Relaxed structures: YCuAl

In YCuAl, every Cu atom was replaced by Ni or Pd. Each began in the structure of YCuAl, and the atoms and the lattice relaxed within its symmetry.

YCuAl (P-62m), relaxed in PBEsol (VASP):
{"group": "P-62m", "cell": {"a": 7.083, "c": 3.844}, "sites": [["Al", "3f", 0, 0.7614, 0], ["Cu", "1b", 0, 0, 0.5], ["Cu", "2c", "1/3", "2/3", 0], ["Y", "3g", 0, 0.4146, 0.5]]}

YNiAl (P-62m), relaxed in PBEsol (VASP):
{"group": "P-62m", "cell": {"a": 7.013, "c": 3.723}, "sites": [["Al", "3f", 0, 0.7617, 0], ["Ni", "1b", 0, 0, 0.5], ["Ni", "2c", "1/3", "2/3", 0], ["Y", "3g", 0, 0.4177, 0.5]]}

YPdAl (P-62m), relaxed in PBEsol (VASP):
{"group": "P-62m", "cell": {"a": 7.256, "c": 3.828}, "sites": [["Al", "3f", 0, 0.7556, 0], ["Pd", "1b", 0, 0, 0.5], ["Pd", "2c", "1/3", "2/3", 0], ["Y", "3g", 0, 0.4148, 0.5]]}

YPdAl (P-62m), held on the lattice of YCuAl, relaxed in PBEsol (VASP):
{"group": "P-62m", "cell": {"a": 7.082, "c": 3.845}, "sites": [["Al", "3f", 0, 0.7571, 0], ["Pd", "1b", 0, 0, 0.5], ["Pd", "2c", "1/3", "2/3", 0], ["Y", "3g", 0, 0.4156, 0.5]]}
